Relaxed structures: Pt3Ag2

One point defect at a time was put into Pt3Ag2: Ag vacancy; Pt vacancy (next to 6 Ag and 6 Pt). The perfect cell has 35 atoms. Its lattice was held, and the atoms relaxed.

Pt3Ag2 (R-3m), relaxed in PBEsol:
{"group": "R-3m", "cell": {"a": 2.767, "c": 35.037}, "sites": [["Ag", "6c", 0, 0, 0.4003], ["Pt", "3a", 0, 0, 0], ["Pt", "6c", 0, 0, 0.1997]]}

A neutral Ag vacancy in Pt3Ag2 (R-3m), 35-atom cell, relaxed in r2SCAN:
{"group": "R3", "cell": {"a": 7.36, "c": 35.488}, "sites": [["Ag", "3a", 0, 0, 0.2572], ["Ag", "9b", 0.0472, 0.2378, 0.9238], ["Ag", "9b", 0.0536, 0.2461, 0.1236], ["Ag", "9b", 0.141, 0.7207, 0.4568], ["Ag", "9b", 0.1428, 0.7144, 0.2574], ["Pt", "3a", 0, 0, 0.0574], ["Pt", "3a", 0, 0, 0.6577], ["Pt", "3a", 0, 0, 0.8564], ["Pt", "9b", 0.0471, 0.2345, 0.5233], ["Pt", "9b", 0.0475, 0.238, 0.3243], ["Pt", "9b", 0.0476, 0.2387, 0.7239], ["Pt", "9b", 0.1421, 0.7139, 0.8567], ["Pt", "9b", 0.1428, 0.7142, 0.6576], ["Pt", "9b", 0.1458, 0.7139, 0.0576]]}

A neutral Ag vacancy in Pt3Ag2 (R-3m), 35-atom cell, relaxed in PBEsol:
{"group": "R3", "cell": {"a": 7.32, "c": 35.037}, "sites": [["Ag", "3a", 0, 0, 0.8286], ["Ag", "9b", 0.0471, 0.2378, 0.4952], ["Ag", "9b", 0.0531, 0.2456, 0.695], ["Ag", "9b", 0.1409, 0.7201, 0.0282], ["Ag", "9b", 0.1428, 0.7143, 0.8288], ["Pt", "3a", 0, 0, 0.2292], ["Pt", "3a", 0, 0, 0.4278], ["Pt", "3a", 0, 0, 0.6288], ["Pt", "9b", 0.047, 0.2345, 0.0947], ["Pt", "9b", 0.0475, 0.238, 0.8958], ["Pt", "9b", 0.0476, 0.2387, 0.2953], ["Pt", "9b", 0.1421, 0.7139, 0.4281], ["Pt", "9b", 0.1428, 0.7141, 0.2291], ["Pt", "9b", 0.1456, 0.7138, 0.6289]]}

A neutral Pt vacancy (next to 6 Ag and 6 Pt) in Pt3Ag2 (R-3m), 35-atom cell, relaxed in r2SCAN:
{"group": "R-3", "cell": {"a": 7.36, "c": 35.488}, "sites": [["Ag", "6c", 0, 0, 0.4007], ["Ag", "18f", 0.047, 0.2357, 0.065], ["Ag", "18f", 0.0476, 0.2386, 0.2665], ["Pt", "6c", 0, 0, 0.1996], ["Pt", "18f", 0.0471, 0.2388, 0.467], ["Pt", "18f", 0.0481, 0.2378, 0.6667], ["Pt", "18f", 0.0483, 0.2376, 0.8672]]}

A neutral Pt vacancy (next to 6 Ag and 6 Pt) in Pt3Ag2 (R-3m), 35-atom cell, relaxed in PBEsol:
{"group": "R-3", "cell": {"a": 7.32, "c": 35.037}, "sites": [["Ag", "6c", 0, 0, 0.4006], ["Ag", "18f", 0.047, 0.2357, 0.0651], ["Ag", "18f", 0.0476, 0.2385, 0.2666], ["Pt", "6c", 0, 0, 0.1995], ["Pt", "18f", 0.0472, 0.2386, 0.4671], ["Pt", "18f", 0.0482, 0.2377, 0.8671], ["Pt", "18f", 0.0485, 0.2382, 0.6667]]}
